Crystal record: Li2SrTa2Te7 (I4/mmm)

This crystal was derived from Li2SrTa2S7 (I4/mmm; itself made from Li2SrNb2O7 by substitution) by replacing S by Te.

Method
The DFT code relaxed the cell in PBE, with the DFT code's soft PAW datasets, plane waves to 420 eV, Gaussian smearing of 0.1 eV. A copy was also relaxed with the machine-learned potential MACE-MPA-0 and r2SCAN.

Computing times, on virtual CPUs of a shared Intel Xeon (Granite Rapids) server
Method | k-points | One run
PBE | 6×6×6 | 43 s on 1 CPU
r2SCAN | 6×6×6 | 3.4 min on 1 CPU
HSE06 | 3×3×3 | 2.2 min on 4 CPUs
MACE-MPA-0 | n/a | under 1 s on 1 CPU
One run is the wall time to compute the 12-atom cell from scratch, at fixed geometry with those k-points, plus any analysis of its bands, orbitals and charges, which differs between methods.

A machine-learned potential finds that this structure, once disturbed, distorts and gains at least 136 meV per atom. The density of states is a broadened average over interpolated bands, and can be 20% or more from the value at the Fermi level itself.

Properties
Property | Method and value
Formation energy (eV/atom) | PBE gives −0.430, MACE-MPA-0 gives −0.506, r2SCAN gives −0.549
Volume per atom (Å³) | PBE gives 29.10, MACE-MPA-0 gives 28.31, r2SCAN gives 29.12
Density of states within 0.4 eV of E_F (states/eV per atom) | PBE gives 0.48, r2SCAN gives 0.39

It has no band gap in PBE, and the states at the Fermi level are mainly Te p and Ta d.

Stability
At 0 K, PBE finds a vibration that is very soft or unstable.

Structure
{"space_group": "I4/mmm (No. 139)", "abc_angstrom": [5.669, 5.669, 21.735], "angles": [90, 90, 90], "sites": [["Li", "4d", 0, 0.5, 0.25], ["Te", "8g", 0, 0.5, 0.1076], ["Te", "4e", 0, 0, 0.2515], ["Te", "2b", 0, 0, 0.5], ["Sr", "2a", 0, 0, 0], ["Ta", "4e", 0, 0, 0.3738]]}